Relaxed structures: Ta4Nb3

Films of Ta4Nb3 with (0001) faces were cut to different thicknesses. Each has the bulk's composition, and bare surfaces. Indices refer to the conventional cell of the ordered crystal (R-3m). On the cubic axes of the simpler crystal in which Nb and Ta aren't told apart, (0001) is of the type {111}. The in-plane lattice was held at the bulk's, and all atoms relaxed.

The (0001) surface of Ta4Nb3 (R-3m), 6.6 Å film, relaxed in r2SCAN:
7
Lattice="4.6754 0 0 -2.3377 4.049 0 0 0 18.6206" pbc="T T F"
Ta 0 2.699 6.813
Nb 2.338 1.35 7.459
Ta 0 0 8.304
Nb 0 2.699 9.31
Ta 2.338 1.35 10.316
Nb 0 0 11.162
Ta 0 2.699 11.807

The (0001) surface of Ta4Nb3 (R-3m), 6.6 Å film, relaxed in PBEsol:
7
Lattice="4.6394 0 0 -2.3197 4.0179 0 0 0 18.6206" pbc="T T F"
Ta 0 2.679 6.819
Nb 2.32 1.339 7.471
Ta 0 0 8.313
Nb 0 2.679 9.31
Ta 2.32 1.339 10.307
Nb 0 0 11.15
Ta 0 2.679 11.801

The (0001) surface of Ta4Nb3 (R-3m), 6.6 Å film, relaxed in r2SCAN+SOC:
7
Lattice="4.6746 0 0 -2.3373 4.0483 0 0 0 18.6206" pbc="T T F"
Ta 0 2.699 6.812
Nb 2.337 1.349 7.455
Ta 0 0 8.303
Nb 0 2.699 9.31
Ta 2.337 1.349 10.318
Nb 0 0 11.165
Ta 0 2.699 11.809

The (0001) surface of Ta4Nb3 (R-3m), 13.2 Å film, relaxed in r2SCAN:
14
Lattice="4.6754 0 0 -2.3377 4.049 0 0 0 25.2307" pbc="T T F"
Ta 0 2.699 6.818
Nb 2.338 1.35 7.443
Ta 0 0 8.299
Nb 0 2.699 9.348
Ta 2.338 1.35 10.243
Nb 0 0 11.202
Ta 0 2.699 12.111
Ta 2.338 1.35 13.12
Nb 0 0 14.028
Ta 0 2.699 14.988
Nb 2.338 1.35 15.883
Ta 0 0 16.932
Nb 0 2.699 17.788
Ta 2.338 1.35 18.413

The (0001) surface of Ta4Nb3 (R-3m), 13.2 Å film, relaxed in PBEsol:
14
Lattice="4.6394 0 0 -2.3197 4.0179 0 0 0 25.2307" pbc="T T F"
Ta 0 2.679 6.844
Nb 2.32 1.339 7.488
Ta 0 0 8.336
Nb 0 2.679 9.374
Ta 2.32 1.339 10.253
Nb 0 0 11.216
Ta 0 2.679 12.137
Ta 2.32 1.339 13.094
Nb 0 0 14.014
Ta 0 2.679 14.978
Nb 2.32 1.339 15.856
Ta 0 0 16.894
Nb 0 2.679 17.743
Ta 2.32 1.339 18.387

The (0001) surface of Ta4Nb3 (R-3m), 13.2 Å film, relaxed in r2SCAN+SOC:
14
Lattice="4.6746 0 0 -2.3373 4.0483 0 0 0 25.2307" pbc="T T F"
Ta 0 2.699 6.818
Nb 2.337 1.349 7.438
Ta 0 0 8.296
Nb 0 2.699 9.352
Ta 2.337 1.349 10.244
Nb 0 0 11.205
Ta 0 2.699 12.11
Ta 2.337 1.349 13.121
Nb 0 0 14.026
Ta 0 2.699 14.986
Nb 2.337 1.349 15.879
Ta 0 0 16.935
Nb 0 2.699 17.793
Ta 2.337 1.349 18.413

The (0001) surface of Ta4Nb3 (R-3m), 19.8 Å film, relaxed in r2SCAN:
21
Lattice="4.6754 0 0 -2.3377 4.049 0 0 0 31.8409" pbc="T T F"
Ta 0 2.699 6.79
Nb 2.338 1.35 7.4
Ta 0 0 8.245
Nb 0 2.699 9.334
Ta 2.338 1.35 10.224
Nb 0 0 11.172
Ta 0 2.699 12.084
Ta 2.338 1.35 13.072
Nb 0 0 14.004
Ta 0 2.699 14.989
Nb 2.338 1.35 15.92
Ta 0 0 16.852
Nb 0 2.699 17.837
Ta 2.338 1.35 18.769
Ta 0 0 19.757
Nb 0 2.699 20.669
Ta 2.338 1.35 21.617
Nb 0 0 22.507
Ta 0 2.699 23.596
Nb 2.338 1.35 24.441
Ta 0 0 25.051

The (0001) surface of Ta4Nb3 (R-3m), 19.8 Å film, relaxed in PBEsol:
21
Lattice="4.6394 0 0 -2.3197 4.0179 0 0 0 31.8409" pbc="T T F"
Ta 0 2.679 6.847
Nb 2.32 1.339 7.469
Ta 0 0 8.312
Nb 0 2.679 9.385
Ta 2.32 1.339 10.265
Nb 0 0 11.206
Ta 0 2.679 12.125
Ta 2.32 1.339 13.096
Nb 0 0 14.017
Ta 0 2.679 14.997
Nb 2.32 1.339 15.92
Ta 0 0 16.843
Nb 0 2.679 17.824
Ta 2.32 1.339 18.744
Ta 0 0 19.716
Nb 0 2.679 20.635
Ta 2.32 1.339 21.575
Nb 0 0 22.456
Ta 0 2.679 23.529
Nb 2.32 1.339 24.372
Ta 0 0 24.994

The (0001) surface of Ta4Nb3 (R-3m), 19.8 Å film, relaxed in r2SCAN+SOC:
21
Lattice="4.6746 0 0 -2.3373 4.0483 0 0 0 31.8409" pbc="T T F"
Ta 0 2.699 6.793
Nb 2.337 1.349 7.397
Ta 0 0 8.245
Nb 0 2.699 9.338
Ta 2.337 1.349 10.226
Nb 0 0 11.175
Ta 0 2.699 12.085
Ta 2.337 1.349 13.074
Nb 0 0 13.999
Ta 0 2.699 14.989
Nb 2.337 1.349 15.92
Ta 0 0 16.852
Nb 0 2.699 17.842
Ta 2.337 1.349 18.767
Ta 0 0 19.756
Nb 0 2.699 20.666
Ta 2.337 1.349 21.615
Nb 0 0 22.502
Ta 0 2.699 23.596
Nb 2.337 1.349 24.444
Ta 0 0 25.048
